Relaxed structures: MgCd2ZnO4

One point defect at a time was put into MgCd2ZnO4: O vacancy (next to 3 Cd and 1 Mg); Cd vacancy (site 2 of 2); O interstitial. The perfect cell has 32 atoms. Its lattice was held, and the atoms relaxed.

A neutral O vacancy (next to 3 Cd and 1 Mg) in MgCd2ZnO4 (Pm), 32-atom cell, relaxed in PBEsol (VASP):
31
Lattice="-5.273 0 6.1283 5.2773 0 6.1322 -5.2751 6.8173 -0.002" pbc="T T T"
O -2.003 1.696 1.176
O 0.697 0 1.904
Mg -2.599 3.413 2
O -2.125 0 3.924
O -2.151 3.532 3.93
Cd 0.066 0 4.013
Cd -5.177 3.406 4.027
Cd 0.098 3.412 4.029
Cd 2.786 1.44 5.102
Cd -2.489 5.378 5.1
Cd -2.542 1.762 5.16
Cd -7.817 5.056 5.158
O -4.75 1.677 5.3
O 0.562 1.699 5.31
O -4.713 5.118 5.308
O 0.525 5.141 5.302
Zn -5.295 1.708 7.188
Zn 0.057 1.708 7.208
Zn -5.218 5.109 7.206
Zn -0.019 5.109 7.19
O -1.945 1.711 7.296
O -7.22 5.107 7.294
O -2.001 5.121 7.306
Mg -2.624 0 7.928
O -4.597 3.394 8.032
O 0.678 3.423 8.034
O 0.615 0 8.127
Mg -2.597 3.405 8.13
Mg 2.63 0 8.161
O -2.149 3.286 10.061
Cd -0.211 0 10.199

A neutral Cd vacancy (site 2 of 2) in MgCd2ZnO4 (Pm), 32-atom cell, spin-polarized, relaxed in PBEsol (VASP):
31
Lattice="-5.273 0 6.1283 5.2773 0 6.1322 -5.2751 6.8173 -0.002" pbc="T T T"
O -1.962 1.718 1.213
O 0.659 0 1.822
Mg -2.604 3.426 2.001
O -1.913 0 3.901
O 2.551 0 3.948
O -2.164 3.4 3.913
Cd 0.282 0 4.02
Cd -5.202 3.321 3.988
Cd 0.073 3.496 3.99
Cd -2.58 1.643 5.173
Cd 2.787 1.724 5.243
Cd -2.488 5.093 5.241
Cd -7.855 5.174 5.171
O -4.778 1.706 5.325
O 0.474 1.795 5.294
O -4.801 5.022 5.292
O 0.497 5.111 5.327
Zn -5.251 1.71 7.186
Zn 0.031 1.68 7.193
Zn -5.244 5.137 7.191
Zn 0.024 5.108 7.188
O -1.966 1.697 7.306
O -7.242 5.121 7.305
O -1.96 5.099 7.343
O 0.744 0 7.832
O -4.606 3.415 8.014
O 0.669 3.402 8.016
Mg -2.599 0 8.119
Mg -2.601 3.392 8.131
Mg 2.696 0 8.165
O -2.162 3.418 10.044

A neutral O interstitial in MgCd2ZnO4 (Pm), 32-atom cell, relaxed in PBEsol (VASP):
33
Lattice="-5.273 0 6.1283 5.2773 0 6.1322 -5.2751 6.8173 -0.002" pbc="T T T"
O -1.929 1.726 1.173
O 1.013 0.553 1.809
Mg -2.54 3.409 2.014
O -5.282 6.366 2.196
O -2.111 3.389 3.913
Cd -5.194 3.514 3.893
O -1.932 6.802 3.906
O -2.363 0.013 4.001
Cd 0.105 3.391 3.988
Cd -0.142 0.052 4.318
Cd -2.543 5.147 5.137
Cd 2.862 1.675 5.165
O -4.829 1.819 5.198
O 0.638 1.75 5.304
Cd -2.613 1.786 5.286
Cd -7.819 5.051 5.288
O -4.76 5.089 5.318
O 0.519 5.085 5.291
Zn -5.286 1.973 7.068
Zn -0.101 4.84 7.074
Zn 0.148 1.675 7.195
O -2.054 5.008 7.248
Zn -5.17 5.178 7.221
O -1.836 1.736 7.312
O -7.174 5.122 7.354
O 0.836 0.015 7.979
O 0.775 3.358 7.985
O -4.577 3.508 8.039
Mg -2.618 3.366 8.144
Mg -2.391 6.78 8.135
Mg -2.383 0.033 8.163
O -2.138 3.437 10.028
Cd 0.309 0.006 10.117
